Trigonal Pd3In2Sn3 from first principles

Pd3In2Sn3 was built from Ag3In2Sn3 (R-3m; itself made from Ag3In by substitution) by replacing Ag by Pd.

Our DFT code relaxed the cell in r2SCAN, with our DFT code's soft PAW datasets, plane waves to 500 eV, Gaussian smearing of 0.1 eV. A copy was also relaxed with the hybrid HSE06 (our DFT code), PBEsol (GPAW) and the machine-learned potential MACE-MPA-0.

Computing times, on virtual CPUs of a shared AMD EPYC server
Method | k-points | One run
r2SCAN (our DFT code) | 7×7×7 | 71 s on 1 CPU
r2SCAN (VASP) | 7×7×7 | not given
PBEsol (GPAW) | 7×7×7 | not given
MS0 (VASP) | 7×7×7 | not given
r2SCAN+rVV10 (our DFT code) | 7×7×7 | 42 s on 1 CPU
HSE06 (our DFT code) | 6×6×6 | 63 s on 6 CPUs
HISS (our DFT code) | 6×6×6 | 68 s on 6 CPUs
MACE-MPA-0 | n/a | under 1 s on 1 CPU
PBEsol+DMFT (w2dynamics) | 6×6×6 | not given
One run is the wall time to compute the 8-atom cell from scratch, at fixed geometry with those k-points, plus any analysis of its bands, orbitals and charges, which differs between methods. DMFT's k-points and times are for primitive cells, which can have fewer atoms, and one run covers its bands and all the iterations of its loop.

A machine-learned potential finds that this structure, once disturbed, distorts and gains at least 139 meV per atom. HSE06 tends to make a metal's bands too wide and its moments too large, so a GGA is often nearer to measurement. The density of states is a broadened average over interpolated bands, and can be 20% or more from the value at the Fermi level itself.

Property | r2SCAN | HSE06 | PBEsol | MACE-MPA-0
Formation energy (eV/atom) | −0.140 | −0.262 | −0.196 | −0.188
Volume per atom (Å³) | 20.56 | 20.57 | 19.90 | 21.15
Bulk modulus (GPa) | n/a | 82 | n/a | 70
Density of states at E_F (states/eV per atom) | 0.34 | 0.31 | 0.36 | n/a
Highest phonon at Γ (cm⁻¹) | n/a | 235 | n/a | 196

It has no band gap in r2SCAN. It has none in HSE06 or HISS either. Dynamical mean-field theory (PBEsol+DMFT in w2dynamics; U = 5.1 eV and J = 0.7 eV on Pd d) describes the paramagnet at 600 K. Such results depend on U and J. The paramagnet is a Fermi liquid. It has a mass enhancement of 1.0 and no large unscreened d moment.

At 0 K, LDA in our DFT code finds it unstable, with imaginary vibration at the zone centre (down to 80i cm⁻¹).

data_Pd3In2Sn3
_symmetry_space_group_name_H-M 'R-3m'
_symmetry_Int_Tables_number 166
_cell_length_a 6.668
_cell_length_b 6.668
_cell_length_c 12.814
_cell_angle_alpha 90
_cell_angle_beta 90
_cell_angle_gamma 120
loop_
_atom_site_label
_atom_site_fract_x
_atom_site_fract_y
_atom_site_fract_z
Pd1 0 0.5 0
In1 0 0 0
In2 0 0 0.5
Sn1 0 0.5 0.5